Relaxed structures: MgCr2O4

A uniaxial stress strained MgCr2O4 along [001]. Positive strain is tensile. Indices refer to the conventional cell of the ordered crystal (Cmcm). The atoms and the rest of the lattice relaxed, so that the only stress is the imposed one.

MgCr2O4 (Cmc21), spin-polarized, relaxed in PBE (Quantum ESPRESSO):
{"group": "Cmc2_1", "cell": {"a": 2.916, "b": 9.396, "c": 9.763}, "sites": [["Cr", "4a", 0, 0.1313, 0.4306], ["Cr", "4a", 0, 0.1314, 0.0694], ["Mg", "4a", 0, 0.3877, 0.2502], ["O", "4a", 0, 0.0385, 0.25], ["O", "4a", 0, 0.2309, 0.6139], ["O", "4a", 0, 0.2311, 0.8861], ["O", "4a", 0, 0.4998, 0.4998]]}

MgCr2O4 (Cmc21), -1% uniaxial strain along [001], spin-polarized, relaxed in PBE (Quantum ESPRESSO):
{"group": "Cmc2_1", "cell": {"a": 2.919, "b": 9.432, "c": 9.666}, "sites": [["Cr", "4a", 0, 0.1312, 0.4307], ["Cr", "4a", 0, 0.1313, 0.0693], ["Mg", "4a", 0, 0.3876, 0.2501], ["O", "4a", 0, 0.0373, 0.25], ["O", "4a", 0, 0.2317, 0.6143], ["O", "4a", 0, 0.2317, 0.8857], ["O", "4a", 0, 0.4999, 0.4999]]}

MgCr2O4 (Cmc21), -0.5% uniaxial strain along [001], spin-polarized, relaxed in PBE (Quantum ESPRESSO):
{"group": "Cmcm", "cell": {"a": 2.918, "b": 9.414, "c": 9.715}, "sites": [["Cr", "8f", 0, 0.1313, 0.0694], ["Mg", "4c", 0, 0.3877, 0.25], ["O", "4b", 0, 0.5, 0], ["O", "4c", 0, 0.0379, 0.25], ["O", "8f", 0, 0.2313, 0.6141]]}

MgCr2O4 (Cmc21), +0.5% uniaxial strain along [001], spin-polarized, relaxed in PBE (Quantum ESPRESSO):
{"group": "Cmc2_1", "cell": {"a": 2.915, "b": 9.377, "c": 9.812}, "sites": [["Cr", "4a", 0, 0.1314, 0.0694], ["Cr", "4a", 0, 0.1315, 0.4306], ["Mg", "4a", 0, 0.3879, 0.2497], ["O", "4a", 0, 0.0391, 0.25], ["O", "4a", 0, 0.2306, 0.8863], ["O", "4a", 0, 0.2308, 0.6137], ["O", "4a", 0, 0.4998, 0.0003]]}

MgCr2O4 (Cmc21), +1% uniaxial strain along [001], spin-polarized, relaxed in PBE (Quantum ESPRESSO):
{"group": "Cmcm", "cell": {"a": 2.914, "b": 9.359, "c": 9.861}, "sites": [["Cr", "8f", 0, 0.1315, 0.5694], ["Mg", "4c", 0, 0.3879, 0.75], ["O", "4b", 0, 0.5, 0], ["O", "4c", 0, 0.0396, 0.75], ["O", "8f", 0, 0.2304, 0.1135]]}

MgCr2O4 (Cmc21), +1% uniaxial strain along [001], other dimensions held, spin-polarized, relaxed in PBE (Quantum ESPRESSO):
{"group": "Cmc2_1", "cell": {"a": 2.916, "b": 9.396, "c": 9.861}, "sites": [["Cr", "4a", 0, 0.1315, 0.0694], ["Cr", "4a", 0, 0.1315, 0.4306], ["Mg", "4a", 0, 0.3881, 0.2499], ["O", "4a", 0, 0.0393, 0.25], ["O", "4a", 0, 0.2306, 0.8866], ["O", "4a", 0, 0.2307, 0.6134], ["O", "4a", 0, 0.5, 0.0001]]}
